Computed properties of LiMn2O4 (Imma)

The starting structure is that of LiTi2O4 (Imma), with Ti replaced by Mn.

Structure relaxed by PBEsol in our DFT code. Also run on that structure: PBE+U (VASP; U = 3.9 eV on Mn d, U = 3.32 eV on Co d). Relaxed separately: the machine-learned potential PET-OMat-S.

Computing times, on virtual CPUs of a shared Intel Xeon (Granite Rapids) server
Method | k-points | One run
PBEsol (our DFT code) | 8×8×8 | 1.8 min on 4 CPUs
PBE+U (VASP) | 8×8×8 | not given
r2SCAN (our DFT code) | 8×8×8 | 82 s on 6 CPUs
HSE03 (our DFT code) | 4×4×4 | 2.5 min on 6 CPUs
PET-OMat-S | n/a | under 1 s on 1 CPU
One run is the wall time to compute the 14-atom cell from scratch, at fixed geometry with those k-points, plus any analysis of its bands, orbitals and charges, which differs between methods.

A machine-learned potential finds that this structure, once disturbed, distorts and gains at least 36 meV per atom. The density of states is a broadened average over interpolated bands, and can be 20% or more from the value at the Fermi level itself. PBEsol often misses the gap of magnetic compounds like this one. The formation energy's elemental references include antiferromagnetic fcc Mn. Bulk LiMn2O4 was computed with parallel spins. At its relaxed geometry under PBEsol, the lower of two antiparallel starts ends about 185 meV per magnetic atom lower, so the moment, gap and stability given are not the ground state's.

data_LiMn2O4
_symmetry_space_group_name_H-M 'Imma'
_symmetry_Int_Tables_number 74
_cell_length_a 5.64
_cell_length_b 5.659
_cell_length_c 8.359
_cell_angle_alpha 90
_cell_angle_beta 90
_cell_angle_gamma 90
loop_
_atom_site_label
_atom_site_fract_x
_atom_site_fract_y
_atom_site_fract_z
Li1 0 0 0.5
O1 0 0.0163 0.2544
O2 0.2463 0.25 0.0248
Mn1 0 0.75 0.1102
Mn2 0.25 0.25 0.25

Property | PBEsol | PBE+U | PET-OMat-S
Formation energy (eV/atom) | −1.722 | n/a | n/a
Spin moment per atom (μB) | 0.96 | 1.00 | n/a
Volume per atom (Å³) | 9.53 | n/a | 10.33
Density of states within 0.4 eV of E_F (states/eV per atom) | 0.44 | 0.16 | n/a

It has no band gap in PBEsol, and the states at the Fermi level are mainly Mn d and O p.

A sample of this composition has been made, with a cell that fits Fd-3m (Normakhmedov et al., 2018).

At 0 K, PET-OMat-S finds it unstable against strain.